Relaxed structures: InBiO2

In InBiO2, every Bi atom was replaced by Sc or Sb. Each began in the structure of InBiO2, and the atoms and the lattice relaxed within its symmetry.

InBiO2 (R-3m), relaxed in optB86b-vdW (VASP):
{"group": "R-3m", "cell": {"a": 3.364, "c": 20.847}, "sites": [["Bi", "3a", 0, 0, 0], ["In", "3b", 0, 0, 0.5], ["O", "6c", 0, 0, 0.1143]]}

InBiO2 (R-3m), relaxed in SG4 (VASP):
{"group": "R-3m", "cell": {"a": 3.343, "c": 20.702}, "sites": [["Bi", "3a", 0, 0, 0], ["In", "3b", 0, 0, 0.5], ["O", "6c", 0, 0, 0.1143]]}

InScO2 (R-3m), relaxed in PBEsol (our DFT code):
{"group": "R-3m", "cell": {"a": 3.376, "c": 18.438}, "sites": [["In", "3b", 0, 0, 0.5], ["O", "6c", 0, 0, 0.1101], ["Sc", "3a", 0, 0, 0]]}

InScO2 (R-3m), relaxed in optB86b-vdW (VASP):
{"group": "R-3m", "cell": {"a": 3.383, "c": 18.689}, "sites": [["In", "3b", 0, 0, 0.5], ["O", "6c", 0, 0, 0.1098], ["Sc", "3a", 0, 0, 0]]}

InScO2 (R-3m), relaxed in SG4 (VASP):
{"group": "R-3m", "cell": {"a": 3.382, "c": 18.455}, "sites": [["In", "3b", 0, 0, 0.5], ["O", "6c", 0, 0, 0.1102], ["Sc", "3a", 0, 0, 0]]}

InScO2 (R-3m), relaxed in HSE06 (our DFT code):
{"group": "R-3m", "cell": {"a": 3.387, "c": 18.415}, "sites": [["In", "3b", 0, 0, 0.5], ["O", "6c", 0, 0, 0.1105], ["Sc", "3a", 0, 0, 0]]}

InScO2 (R-3m), relaxed in LDA (CP2K):
{"group": "R-3m", "cell": {"a": 3.356, "c": 18.327}, "sites": [["In", "3b", 0, 0, 0.5], ["O", "6c", 0, 0, 0.1099], ["Sc", "3a", 0, 0, 0]]}

InSbO2 (R-3m), relaxed in optB86b-vdW (VASP):
{"group": "R-3m", "cell": {"a": 3.326, "c": 20.348}, "sites": [["In", "3b", 0, 0, 0.5], ["O", "6c", 0, 0, 0.112], ["Sb", "3a", 0, 0, 0]]}

InSbO2 (R-3m), relaxed in SG4 (VASP):
{"group": "R-3m", "cell": {"a": 3.3, "c": 20.185}, "sites": [["In", "3b", 0, 0, 0.5], ["O", "6c", 0, 0, 0.1117], ["Sb", "3a", 0, 0, 0]]}

InSbO2 (R-3m), relaxed in LDA (CP2K):
{"group": "R-3m", "cell": {"a": 3.291, "c": 20.148}, "sites": [["In", "3b", 0, 0, 0.5], ["O", "6c", 0, 0, 0.1124], ["Sb", "3a", 0, 0, 0]]}
